Relaxed structures: Sn2GeSiO8

In Sn2GeSiO8, every Sn atom was replaced by Zr, Hf, W or Pb. Each began in the structure of Sn2GeSiO8, and the atoms and the lattice relaxed within its symmetry.

W2GeSiO8 (I-4), relaxed in PBEsol (VASP) (doubtful: the result may have an error that comes from the set-up or the analysis):
{"group": "I-4", "cell": {"a": 4.903, "c": 10.083}, "sites": [["Ge", "2a", 0, 0, 0], ["O", "8g", 0.1584, 0.2945, 0.5966], ["O", "8g", 0.2017, 0.2917, 0.3375], ["Si", "2c", 0, 0.5, 0.25], ["W", "2b", 0, 0, 0.5], ["W", "2d", 0, 0.5, 0.75]]}

Pb2GeSiO8 (I-4), held on the lattice of Sn2GeSiO8, relaxed in r2SCAN (VASP) (doubtful: the result may have an error that comes from the set-up or the analysis):
{"group": "I-4", "cell": {"a": 4.745, "c": 10.737}, "sites": [["Ge", "2a", 0, 0, 0], ["O", "8g", 0.1668, 0.2586, 0.33], ["O", "8g", 0.1669, 0.7308, 0.9177], ["Pb", "2b", 0, 0, 0.5], ["Pb", "2d", 0, 0.5, 0.75], ["Si", "2c", 0, 0.5, 0.25]]}

Pb2GeSiO8 (I-4), held on the lattice of Sn2GeSiO8, relaxed in PBEsol (VASP) (doubtful: the result may have an error that comes from the set-up or the analysis):
{"group": "I-4", "cell": {"a": 4.757, "c": 10.696}, "sites": [["Ge", "2a", 0, 0, 0], ["O", "8g", 0.1683, 0.2586, 0.3313], ["O", "8g", 0.1688, 0.7325, 0.9164], ["Pb", "2b", 0, 0, 0.5], ["Pb", "2d", 0, 0.5, 0.75], ["Si", "2c", 0, 0.5, 0.25]]}
